Relaxed structures: Sc3AlN4

One point defect at a time was put into Sc3AlN4: N vacancy (next to 2 Al and 4 Sc); Sc vacancy (site 2 of 3). The perfect cell has 48 atoms. Its lattice was held, and the atoms relaxed.

Sc3AlN4 (C2/m), relaxed in r2SCAN (VASP):
{"group": "C2/m", "cell": {"a": 9.789, "b": 4.449, "c": 8.826, "beta": 116.75}, "sites": [["Al", "4i", 0.1272, 0.5, 0.4399], ["N", "4i", 0.1118, 0.5, 0.672], ["N", "4i", 0.1242, 0, 0.9361], ["N", "4i", 0.1274, 0.5, 0.1968], ["N", "4i", 0.1379, 0, 0.4438], ["Sc", "4i", 0.1204, 0, 0.6808], ["Sc", "4i", 0.1229, 0.5, 0.9348], ["Sc", "4i", 0.13, 0, 0.195]]}

Sc3AlN4 (C2/m), relaxed in PBEsol (VASP):
{"group": "C2/m", "cell": {"a": 9.74, "b": 4.419, "c": 8.78, "beta": 116.81}, "sites": [["Al", "4i", 0.127, 0.5, 0.4394], ["N", "4i", 0.1128, 0.5, 0.6736], ["N", "4i", 0.1239, 0, 0.9359], ["N", "4i", 0.1276, 0.5, 0.1954], ["N", "4i", 0.1369, 0, 0.4432], ["Sc", "4i", 0.12, 0, 0.6816], ["Sc", "4i", 0.123, 0.5, 0.9354], ["Sc", "4i", 0.1302, 0, 0.1944]]}

A neutral N vacancy (next to 2 Al and 4 Sc) in Sc3AlN4 (C2/m), 48-atom cell, relaxed in r2SCAN (VASP):
47
Lattice="-4.8947 -6.6741 0.0178 -4.8947 6.6741 0.0178 3.9442 0 -7.896" pbc="T T T"
Sc -2.418 -4.442 -7.371
N -2.416 -2.217 -7.361
Sc -2.374 0 -7.438
N 2.482 0 -7.389
N -2.416 2.217 -7.361
Sc -2.418 4.442 -7.371
Sc -0.463 -2.221 -6.353
Sc -5.397 0 -6.366
Sc -0.463 2.221 -6.353
N -0.473 -4.459 -6.313
N -0.477 0 -6.332
N -0.473 4.459 -6.313
Sc 1.493 0 -5.388
N -3.332 -4.447 -5.281
Sc -3.385 -2.279 -5.342
Sc -3.385 2.279 -5.342
N -3.332 4.447 -5.281
Al -1.43 -4.507 -4.417
N -1.352 -2.173 -4.381
N -6.237 0 -4.366
Al -1.357 0 -4.373
N -1.352 2.173 -4.381
Al -1.43 4.507 -4.417
N -4.501 -2.166 -3.492
N 0.414 0 -3.492
N -4.501 2.166 -3.492
Al -4.399 -4.489 -3.441
Al -4.399 4.489 -3.441
Al -4.467 0 -3.333
N -2.517 -4.452 -2.591
N -2.529 0 -2.61
N -2.517 4.452 -2.591
Sc -2.453 -2.225 -2.507
Sc -7.36 0 -2.48
Sc -2.453 2.225 -2.507
N -5.367 -4.451 -1.543
Sc -5.393 -2.247 -1.515
N -5.376 0 -1.524
Sc -0.497 0 -1.515
Sc -5.393 2.247 -1.515
N -5.367 4.451 -1.543
Sc -3.43 -4.452 -0.486
N -3.429 -2.226 -0.494
N -8.324 0 -0.471
Sc -3.421 0 -0.499
N -3.429 2.226 -0.494
Sc -3.43 4.452 -0.486

A neutral N vacancy (next to 2 Al and 4 Sc) in Sc3AlN4 (C2/m), 48-atom cell, relaxed in PBEsol (VASP):
47
Lattice="-4.8699 -6.6284 0.02 -4.8699 6.6284 0.02 3.928 0 -7.8518" pbc="T T T"
Sc -2.356 0 -7.4
Sc -2.401 -4.412 -7.331
N -2.398 -2.2 -7.316
N 2.477 0 -7.345
N -2.398 2.2 -7.316
Sc -2.401 4.412 -7.331
N -0.46 -4.43 -6.287
Sc -0.452 -2.206 -6.323
Sc -5.369 0 -6.329
N -0.468 0 -6.303
Sc -0.452 2.206 -6.323
N -0.46 4.43 -6.287
Sc 1.492 0 -5.357
N -3.318 -4.414 -5.263
Sc -3.358 -2.269 -5.314
Sc -3.358 2.269 -5.314
N -3.318 4.414 -5.263
Al -1.421 -4.457 -4.395
N -1.353 -2.176 -4.359
Al -1.356 0 -4.355
N -1.353 2.176 -4.359
Al -1.421 4.457 -4.395
N -6.207 0 -4.341
N -4.466 -2.165 -3.465
N 0.417 0 -3.47
N -4.466 2.165 -3.465
Al -4.377 -4.443 -3.414
Al -4.377 4.443 -3.414
Al -4.439 0 -3.315
N -2.499 -4.42 -2.562
N -2.51 0 -2.584
N -2.499 4.42 -2.562
Sc -2.445 -2.211 -2.482
Sc -7.326 0 -2.461
Sc -2.445 2.211 -2.482
N -5.346 -4.419 -1.52
Sc -5.37 -2.231 -1.499
N -5.353 0 -1.502
Sc -0.498 0 -1.505
Sc -5.37 2.231 -1.499
N -5.346 4.419 -1.52
Sc -3.413 -4.424 -0.477
N -3.412 -2.21 -0.49
N -8.283 0 -0.465
Sc -3.403 0 -0.491
N -3.412 2.21 -0.49
Sc -3.413 4.424 -0.477

A neutral Sc vacancy (site 2 of 3) in Sc3AlN4 (C2/m), 48-atom cell, relaxed in r2SCAN (VASP):
47
Lattice="-4.8947 -6.6741 0.0178 -4.8947 6.6741 0.0178 3.9442 0 -7.896" pbc="T T T"
N 2.361 0 -7.457
N -2.445 -2.204 -7.36
N -2.445 2.204 -7.36
Sc -2.387 -4.487 -7.334
Sc -2.497 0 -7.305
Sc -2.387 4.487 -7.334
N -0.492 -4.325 -6.313
Sc -0.451 -2.197 -6.336
N -0.475 0 -6.333
Sc -0.451 2.197 -6.336
N -0.492 4.325 -6.313
Sc -3.438 -2.168 -5.369
Sc 1.615 0 -5.42
Sc -3.438 2.168 -5.369
N -3.313 -4.465 -5.283
N -3.313 4.465 -5.283
N -3.219 0 -5.206
Al -1.395 -4.517 -4.478
Al -1.395 4.517 -4.478
N -1.325 -2.19 -4.362
Al -1.407 0 -4.392
N -1.325 2.19 -4.362
N -6.235 0 -4.315
Al -4.385 0 -3.554
Al -4.387 -4.484 -3.46
N -4.492 -2.203 -3.488
N 0.414 0 -3.508
N -4.492 2.203 -3.488
Al -4.387 4.484 -3.46
N -2.516 -4.447 -2.575
N -2.495 0 -2.55
N -2.516 4.447 -2.575
Sc -2.46 -2.234 -2.51
Sc -7.363 0 -2.482
Sc -2.46 2.234 -2.51
N -5.372 -4.451 -1.514
Sc -5.418 -2.222 -1.518
N -5.394 0 -1.53
Sc -0.507 0 -1.483
Sc -5.418 2.222 -1.518
N -5.372 4.451 -1.514
N -8.286 0 -0.586
N -3.448 -2.23 -0.498
Sc -3.467 0 -0.524
N -3.448 2.23 -0.498
Sc -3.466 -4.47 -0.44
Sc -3.466 4.47 -0.44

A neutral Sc vacancy (site 2 of 3) in Sc3AlN4 (C2/m), 48-atom cell, relaxed in PBEsol (VASP):
47
Lattice="-4.8699 -6.6284 0.02 -4.8699 6.6284 0.02 3.928 0 -7.8518" pbc="T T T"
N 2.357 0 -7.413
Sc -2.371 -4.453 -7.294
N -2.426 -2.189 -7.316
Sc -2.474 0 -7.269
N -2.426 2.189 -7.316
Sc -2.371 4.453 -7.294
N -0.478 -4.297 -6.292
Sc -0.44 -2.183 -6.304
N -0.464 0 -6.305
Sc -0.44 2.183 -6.304
N -0.478 4.297 -6.292
Sc 1.615 0 -5.39
N -3.299 -4.432 -5.265
Sc -3.416 -2.152 -5.34
Sc -3.416 2.152 -5.34
N -3.299 4.432 -5.265
N -3.205 0 -5.187
Al -1.391 -4.462 -4.447
Al -1.397 0 -4.37
Al -1.391 4.462 -4.447
N -1.33 -2.192 -4.342
N -6.208 0 -4.29
N -1.33 2.192 -4.342
N -4.459 -2.201 -3.459
Al -4.365 0 -3.518
N 0.418 0 -3.487
N -4.459 2.201 -3.459
Al -4.365 -4.44 -3.431
Al -4.365 4.44 -3.431
N -2.494 -4.414 -2.546
Sc -2.451 -2.219 -2.487
Sc -7.327 0 -2.463
N -2.477 0 -2.527
Sc -2.451 2.219 -2.487
N -2.494 4.414 -2.546
N -5.35 -4.421 -1.495
Sc -5.392 -2.207 -1.499
N -5.367 0 -1.512
Sc -0.506 0 -1.473
Sc -5.392 2.207 -1.499
N -5.35 4.421 -1.495
N -8.245 0 -0.581
N -3.432 -2.214 -0.495
Sc -3.447 0 -0.514
N -3.432 2.214 -0.495
Sc -3.447 -4.439 -0.435
Sc -3.447 4.439 -0.435
